Trigonal In3GaAlN5 from first principles

The starting structure is that of InN (F-43m), with 1/5 of the In replaced by Ga and 1/5 of the In replaced by Al in one ordered arrangement.

VASP relaxed the cell in PBE, with PBE PAW potentials (N, Al, Ga_d, In_d), a 520 eV cutoff, Gaussian smearing of 0.02 eV. That geometry also served for SCAN (VASP). A copy was also relaxed with the machine-learned potential PET-OMat-S.

Computing times, on virtual CPUs of a shared server
Method | k-points | One run
PBE (VASP) | 8×8×8 | 3.4 min on 1 CPU
SCAN (VASP) | 8×8×8 | 6.8 min on 2 CPUs
PET-OMat-S | n/a | under 1 s on 1 CPU
One run is the wall time to compute the 10-atom cell from scratch, at fixed geometry with those k-points, plus any analysis of its bands, orbitals and charges, which differs between methods.

Property | PBE | PET-OMat-S | SCAN
Band gap (eV) | 0.09 | n/a | 0.33
Formation energy (eV/atom) | −0.213 | −0.276 | n/a
Volume per atom (Å³) | 14.10 | 14.10 | n/a
Bulk modulus (GPa) | n/a | 136 | n/a

The PBE gap is so narrow that the bands may be crossed or inverted. The tight-binding model GFN1-xTB disagrees on the bulk modulus, giving 84 GPa.

At 0 K, PET-OMat-S finds no imaginary vibration in a supercell of 40 atoms.

The crystal is trigonal (R3m). Its primitive cell in extended XYZ format, in Å:
10
Lattice="-3.4046 0 0 1.7023 2.9485 0 1.7023 -0.9828 -14.0447" pbc="T T T"
N 0 0 -2.16
N -1.702 0.983 -5.193
N 0 1.966 -7.781
N 0 0 -10.204
N 1.702 0.983 -13.203
Al 0 0 -8.332
Ga 0 1.966 -5.806
In 0 1.966 -14.039
In -1.702 0.983 -2.998
In 1.702 0.983 -11.04

Al has 4 N at 1.87 to 2.04 Å; In has 4 N at 2.14 to 2.19 Å; Ga has 4 N at 1.98 to 2.06 Å.